Relaxed structures: BaAl2Ge2

In BaAl2Ge2, a fraction x of the Ba atoms was replaced by Sr. Every composition used one cell of 10 atoms with 2 of these sites, and the atoms and the lattice relaxed.

BaAl2Ge2 (Fmmm), relaxed in PBEsol (GPAW):
{"group": "Fmmm", "cell": {"a": 6.049, "b": 6.059, "c": 12.362}, "sites": [["Al", "8f", 0.25, 0.25, 0.25], ["Ba", "4a", 0, 0, 0], ["Ge", "8i", 0, 0, 0.3703]]}

BaAl2Ge2 (Fmmm), relaxed in optB88-vdW (VASP):
{"group": "Fmmm", "cell": {"a": 6.016, "b": 6.019, "c": 13.21}, "sites": [["Al", "8f", 0.25, 0.25, 0.25], ["Ba", "4a", 0, 0, 0], ["Ge", "8i", 0, 0, 0.3667]]}

BaAl2Ge2 (Fmmm), relaxed in SOGGA11 (VASP) (doubtful: it relaxed to a cell whose proportions differ from the given one's by over 8%):
{"group": "Fmmm", "cell": {"a": 6.089, "b": 6.09, "c": 13.444}, "sites": [["Al", "8f", 0.25, 0.25, 0.25], ["Ba", "4a", 0, 0, 0], ["Ge", "8i", 0, 0, 0.3604]]}

BaSrAl4Ge4 (Cmmm), relaxed in optB88-vdW (VASP) (doubtful: it relaxed to a cell whose proportions differ from the given one's by over 8%):
{"group": "Cmmm", "cell": {"a": 5.917, "b": 13.348, "c": 5.914}, "sites": [["Al", "8m", 0.25, 0.25, 0.2521], ["Ba", "2c", 0, 0.5, 0.5], ["Ge", "4i", 0, 0.3677, 0], ["Ge", "4j", 0, 0.1304, 0.5], ["Sr", "2a", 0, 0, 0]]}

BaSrAl4Ge4 (Cmmm), relaxed in SOGGA11 (VASP):
{"group": "Cmmm", "cell": {"a": 6.059, "b": 13.272, "c": 6.056}, "sites": [["Al", "8m", 0.25, 0.25, 0.2512], ["Ba", "2c", 0, 0.5, 0.5], ["Ge", "4i", 0, 0.3621, 0], ["Ge", "4j", 0, 0.1369, 0.5], ["Sr", "2a", 0, 0, 0]]}

BaSrAl4Ge4 (Cmmm), relaxed in r2SCAN (VASP) (doubtful: it relaxed to a cell whose proportions differ from the given one's by over 8%):
{"group": "Cmmm", "cell": {"a": 5.818, "b": 13.651, "c": 5.815}, "sites": [["Al", "8m", 0.25, 0.25, 0.2518], ["Ba", "2c", 0, 0.5, 0.5], ["Ge", "4i", 0, 0.3632, 0], ["Ge", "4j", 0, 0.1353, 0.5], ["Sr", "2a", 0, 0, 0]]}

SrAl2Ge2 (Fmmm), relaxed in PBEsol (GPAW):
{"group": "Fmmm", "cell": {"a": 5.92, "b": 5.934, "c": 12.183}, "sites": [["Al", "8f", 0.25, 0.25, 0.25], ["Ge", "8i", 0, 0, 0.3762], ["Sr", "4a", 0, 0, 0]]}

SrAl2Ge2 (Fmmm), relaxed in optB88-vdW (VASP) (doubtful: it relaxed to a cell whose proportions differ from the given one's by over 8%):
{"group": "Fmmm", "cell": {"a": 5.864, "b": 5.873, "c": 13.165}, "sites": [["Al", "8f", 0.25, 0.25, 0.25], ["Ge", "8i", 0, 0, 0.3717], ["Sr", "4a", 0, 0, 0]]}

SrAl2Ge2 (Fmmm), relaxed in SOGGA11 (VASP):
{"group": "Fmmm", "cell": {"a": 6.023, "b": 6.029, "c": 13.117}, "sites": [["Al", "8f", 0.25, 0.25, 0.25], ["Ge", "8i", 0, 0, 0.3649], ["Sr", "4a", 0, 0, 0]]}

SrAl2Ge2 (Fmmm), relaxed in r2SCAN (VASP) (doubtful: it relaxed to a cell whose proportions differ from the given one's by over 8%):
{"group": "Fmmm", "cell": {"a": 5.779, "b": 5.784, "c": 13.386}, "sites": [["Al", "8f", 0.25, 0.25, 0.25], ["Ge", "8i", 0, 0, 0.3668], ["Sr", "4a", 0, 0, 0]]}
